Relaxed structures: SnSi3C4

In SnSi3C4, one Si atom in 12 was replaced by P or Ga. All runs used one cell of 32 atoms, in which the atoms and the lattice relaxed.

P substituting for Si in SnSi3C4 (P-43m), 1 in 12, relaxed in PBEsol (VASP):
{"group": "I-42m", "cell": {"a": 9.041, "c": 9.001}, "sites": [["C", "8i", 0.1121, 0.1121, 0.6282], ["C", "8i", 0.1159, 0.1159, 0.1348], ["C", "16j", 0.1155, 0.3829, 0.8651], ["P", "2b", 0, 0, 0.5], ["Si", "2a", 0, 0, 0], ["Si", "4c", 0, 0.5, 0], ["Si", "16j", 0.0021, 0.2501, 0.2507], ["Sn", "8i", 0.2494, 0.2494, 0.9994]]}

Ga substituting for Si in SnSi3C4 (P-43m), 1 in 12, spin-polarized, relaxed in PBEsol (VASP) (doubtful):
{"group": "I-42m", "cell": {"a": 9.055, "c": 9.135}, "sites": [["C", "8i", 0.1158, 0.1158, 0.1336], ["C", "8i", 0.122, 0.122, 0.6442], ["C", "16j", 0.1139, 0.3836, 0.3671], ["Ga", "2b", 0, 0, 0.5], ["Si", "2a", 0, 0, 0], ["Si", "4c", 0, 0.5, 0], ["Si", "16j", 0.0013, 0.2512, 0.752], ["Sn", "8i", 0.249, 0.249, 0.4997]]}
